Relaxed structures: Cu2ZrWO6

In Cu2ZrWO6, every Zr atom was replaced by Ti, Sn or Hf. Each began in the structure of Cu2ZrWO6, and the atoms and the lattice relaxed within its symmetry.

Cu2TiWO6 (R-3), held on the lattice of Cu2ZrWO6, relaxed in PBEsol (GPAW):
{"group": "R-3", "cell": {"a": 5.198, "c": 14.289}, "sites": [["Cu", "6c", 0, 0, 0.254], ["O", "18f", 0.0062, 0.3909, 0.2485], ["Ti", "3a", 0, 0, 0], ["W", "3b", 0, 0, 0.5]]}
